Relaxed structures: Si5C

One point defect at a time was put into Si5C: Si vacancy (site 2 of 6); Si vacancy (site 3 of 6). The perfect cell has 48 atoms. Its lattice was held, and the atoms relaxed.

A neutral Si vacancy (site 2 of 6) in Si5C (P-4m2), 48-atom cell, relaxed in r2SCAN:
{"group": "Imm2", "cell": {"a": 7.182, "b": 7.182, "c": 30.521}, "sites": [["C", "4c", 0.2485, 0.5, 0.7796], ["C", "4c", 0.2485, 0.5, 0.2815], ["C", "4d", 0, 0.2487, 0.72], ["C", "4d", 0, 0.2513, 0.2202], ["Si", "2a", 0, 0, 0.0924], ["Si", "2a", 0, 0, 0.2501], ["Si", "2a", 0, 0, 0.5933], ["Si", "2a", 0, 0, 0.7511], ["Si", "2a", 0, 0, 0.9061], ["Si", "2b", 0, 0.5, 0.0932], ["Si", "2b", 0, 0.5, 0.2513], ["Si", "2b", 0, 0.5, 0.4029], ["Si", "2b", 0, 0.5, 0.5947], ["Si", "2b", 0, 0.5, 0.75], ["Si", "2b", 0, 0.5, 0.9097], ["Si", "4c", 0.2001, 0, 0.4501], ["Si", "4c", 0.245, 0.5, 0.4531], ["Si", "4c", 0.2473, 0, 0.1401], ["Si", "4c", 0.2499, 0.5, 0.1396], ["Si", "4d", 0, 0.2012, 0.3625], ["Si", "4d", 0, 0.2525, 0.045], ["Si", "4d", 0, 0.2534, 0.5471], ["Si", "4d", 0, 0.2555, 0.8606], ["Si", "8e", 0.2455, 0.2462, 0.3137], ["Si", "8e", 0.246, 0.2436, 0.4989], ["Si", "8e", 0.2492, 0.251, 0.1875]]}

A neutral Si vacancy (site 2 of 6) in Si5C (P-4m2), 48-atom cell, relaxed in PBEsol:
{"group": "Imm2", "cell": {"a": 7.174, "b": 7.174, "c": 30.34}, "sites": [["C", "4c", 0.2472, 0.5, 0.2817], ["C", "4c", 0.2493, 0.5, 0.7795], ["C", "4d", 0, 0.2488, 0.7209], ["C", "4d", 0, 0.2513, 0.221], ["Si", "2a", 0, 0, 0.0917], ["Si", "2a", 0, 0, 0.2505], ["Si", "2a", 0, 0, 0.5938], ["Si", "2a", 0, 0, 0.7518], ["Si", "2a", 0, 0, 0.9057], ["Si", "2b", 0, 0.5, 0.0937], ["Si", "2b", 0, 0.5, 0.2515], ["Si", "2b", 0, 0.5, 0.402], ["Si", "2b", 0, 0.5, 0.5951], ["Si", "2b", 0, 0.5, 0.7506], ["Si", "2b", 0, 0.5, 0.9095], ["Si", "4c", 0.1914, 0, 0.4471], ["Si", "4c", 0.2437, 0.5, 0.4529], ["Si", "4c", 0.2461, 0, 0.1406], ["Si", "4c", 0.2499, 0, 0.6405], ["Si", "4d", 0, 0.194, 0.3636], ["Si", "4d", 0, 0.253, 0.547], ["Si", "4d", 0, 0.2552, 0.0443], ["Si", "4d", 0, 0.2559, 0.8601], ["Si", "8e", 0.2434, 0.2459, 0.3133], ["Si", "8e", 0.2448, 0.2396, 0.498], ["Si", "8e", 0.249, 0.2507, 0.1887]]}

A neutral Si vacancy (site 3 of 6) in Si5C (P-4m2), 48-atom cell, relaxed in r2SCAN:
{"group": "I-4m2", "cell": {"a": 7.182, "c": 30.521}, "sites": [["C", "8i", 0, 0.2492, 0.72], ["C", "8i", 0, 0.2507, 0.2197], ["Si", "2b", 0, 0, 0.5], ["Si", "4e", 0, 0, 0.1868], ["Si", "4e", 0, 0, 0.3136], ["Si", "4f", 0, 0.5, 0.0034], ["Si", "4f", 0, 0.5, 0.1868], ["Si", "4f", 0, 0.5, 0.6877], ["Si", "8h", 0.2493, 0.2507, 0.25], ["Si", "8i", 0, 0.201, 0.0439], ["Si", "8i", 0, 0.2518, 0.3615], ["Si", "8i", 0, 0.2526, 0.8597], ["Si", "8i", 0, 0.2551, 0.5464], ["Si", "16j", 0.2441, 0.2466, 0.0926]]}

A neutral Si vacancy (site 3 of 6) in Si5C (P-4m2), 48-atom cell, relaxed in PBEsol:
{"group": "I-4m2", "cell": {"a": 7.174, "c": 30.34}, "sites": [["C", "8i", 0, 0.2492, 0.7202], ["C", "8i", 0, 0.2505, 0.2203], ["Si", "2b", 0, 0, 0.5], ["Si", "4e", 0, 0, 0.1879], ["Si", "4e", 0, 0, 0.3132], ["Si", "4f", 0, 0.5, 0.0033], ["Si", "4f", 0, 0.5, 0.188], ["Si", "4f", 0, 0.5, 0.6884], ["Si", "8h", 0.2493, 0.2507, 0.25], ["Si", "8i", 0, 0.1917, 0.0415], ["Si", "8i", 0, 0.2518, 0.8595], ["Si", "8i", 0, 0.2538, 0.3613], ["Si", "8i", 0, 0.2554, 0.5469], ["Si", "16j", 0.2399, 0.246, 0.0923]]}
